Computed properties of RuAu (P-3m1)

RuAu was derived from PtAu (P-3m1) by replacing Pt by Ru.

Method
r2SCAN: meta-GGA DFT, gave the structure
HSE06: hybrid DFT, relaxed for itself

Computing times, on virtual CPUs of a shared Intel Xeon server
Method | k-points | One run
r2SCAN | 17×17×4 | 80 s on 1 CPU
r2SCAN+SOC | 17×17×4 | 2.9 min on 1 CPU
HSE06 | 14×14×3 | 93 s on 4 CPUs
PBEsol+DMFT (w2dynamics) | 22×22×6 | not given
One run is the wall time to compute the 4-atom cell from scratch, at fixed geometry with those k-points, plus any analysis of its bands, orbitals and charges, which differs between methods. DMFT's k-points and times are for primitive cells, which can have fewer atoms, and one run covers its bands and all the iterations of its loop.

The plasma energy is the unscreened one, from the bands' slopes on the Fermi surface, which was sampled on a fine grid of its own, and not on the k-mesh. It is not the plasmon's energy, which is shifted by transitions between bands. Among metals that have been measured, Drude fits to optical data mostly come within 10% of such values for simple and noble metals. They are up to about 40% lower for transition metals and their compounds, and lower still for strongly correlated ones. The mean over directions is a root mean square, and can be far from the value in any one direction: here the values in the basal plane and along c differ by a factor of up to 1.8. Spin-orbit coupling can matter with Au: in tests on metals with 5d elements, it lowered the plasma energy by 5% typically and 17% at most. The resistivity is only the part that phonons cause in a perfect, ordered crystal, by the Boltzmann equation with harmonic phonons and no thermal expansion. In tests, half of 74 compounds measured 1.1 to 2 times r2SCAN's value, or 1.2 to 2.1 times PBEsol's, in part from their defects. A quarter measured more, carbides often several times as much, and a few about a third less than was computed. Spin-orbit coupling is left out, and can matter with Au: in tests with Ta, W, Re, Ir and Pt, leaving it out put the resistivity 4 to 36% low. The mean over directions is the inverse of the mean conductivity, and is near a polycrystal's value. HSE06 tends to make a metal's bands too wide and its moments too large, so a GGA is often nearer to measurement.

Structure
data_RuAu
_symmetry_space_group_name_H-M 'P-3m1'
_symmetry_Int_Tables_number 164
_cell_length_a 2.779
_cell_length_b 2.779
_cell_length_c 9.359
_cell_angle_alpha 90
_cell_angle_beta 90
_cell_angle_gamma 120
loop_
_atom_site_label
_atom_site_fract_x
_atom_site_fract_y
_atom_site_fract_z
Ru1 0.3333 0.6667 0.104
Au1 0.6667 0.3333 0.3613

Stability
At 0 K, r2SCAN finds no imaginary vibration in a supercell of 200 atoms. In r2SCAN it is unstable against its elements.

Properties
Method | Formation energy (eV/atom) | Volume per atom (Å³) | Resistivity from phonons at 300 K (mean over directions), in μΩ cm | Drude plasma energy (mean over directions), in eV
r2SCAN | 0.183 | 15.65 | 16.1 | 6.16
HSE06 | 0.222 | 15.49 | n/a | n/a

It has no band gap in r2SCAN, and the states at the Fermi level are mainly Ru d. It has none in HSE06 either. Dynamical mean-field theory (PBEsol+DMFT in w2dynamics; U = 4.7 eV and J = 0.62 eV on Ru d) describes the paramagnet at 600 K. Such results depend on U and J. The paramagnet is a Fermi liquid. It has a mass enhancement of 1.2 and no large unscreened d moment.

Experiment
A sample of this composition has been made, with a cell that fits P63/mmc (Zhang et al., 2019).